Relaxed structures: Ta2NbN3

In Ta2NbN3, one N atom in 12 (next to 3 Nb and 3 Ta) was replaced by O, P or S. All runs used one cell of 24 atoms, in which the atoms and the lattice relaxed.

O substituting for N (next to 3 Nb and 3 Ta) in Ta2NbN3 (P-6m2), 1 in 12, relaxed in PBE (VASP):
{"group": "P3m1", "cell": {"a": 5.909, "c": 8.702}, "sites": [["N", "1a", 0, 0, 0.3324], ["N", "1a", 0, 0, 0.9993], ["N", "3d", 0.0008, 0.5004, 0.6679], ["N", "3d", 0.0009, 0.5005, 0.3321], ["N", "3d", 0.001, 0.5005, 0.9998], ["Nb", "1c", "2/3", "1/3", 0.4999], ["Nb", "3d", 0.1682, 0.3364, 0.4981], ["O", "1a", 0, 0, 0.6688], ["Ta", "1c", "2/3", "1/3", 0.167], ["Ta", "1c", "2/3", "1/3", 0.8327], ["Ta", "3d", 0.1665, 0.3329, 0.167], ["Ta", "3d", 0.1684, 0.3368, 0.835]]}

P substituting for N (next to 3 Nb and 3 Ta) in Ta2NbN3 (P-6m2), 1 in 12, relaxed in PBE (VASP):
{"group": "P3m1", "cell": {"a": 5.987, "c": 8.796}, "sites": [["N", "1a", 0, 0, 0.0047], ["N", "1a", 0, 0, 0.3279], ["N", "3d", 0.0034, 0.5017, 0.6683], ["N", "3d", 0.5019, 0.0037, 0.329], ["N", "3d", 0.5019, 0.0038, 0.0032], ["Nb", "1c", "2/3", "1/3", 0.5006], ["Nb", "3d", 0.1736, 0.3471, 0.4933], ["P", "1a", 0, 0, 0.6649], ["Ta", "1c", "2/3", "1/3", 0.167], ["Ta", "1c", "2/3", "1/3", 0.8327], ["Ta", "3d", 0.1657, 0.3313, 0.1671], ["Ta", "3d", 0.1729, 0.3459, 0.8397]]}

S substituting for N (next to 3 Nb and 3 Ta) in Ta2NbN3 (P-6m2), 1 in 12, relaxed in PBE (VASP):
{"group": "P3m1", "cell": {"a": 5.979, "c": 8.782}, "sites": [["N", "1a", 0, 0, 0.0034], ["N", "1a", 0, 0, 0.3286], ["N", "3d", 0.0039, 0.502, 0.669], ["N", "3d", 0.5011, 0.0022, 0.3292], ["N", "3d", 0.5013, 0.0025, 0.0026], ["Nb", "1c", "2/3", "1/3", 0.5002], ["Nb", "3d", 0.1732, 0.3464, 0.4934], ["S", "1a", 0, 0, 0.6655], ["Ta", "1c", "2/3", "1/3", 0.1671], ["Ta", "1c", "2/3", "1/3", 0.8328], ["Ta", "3d", 0.1657, 0.3315, 0.167], ["Ta", "3d", 0.1728, 0.3456, 0.8397]]}
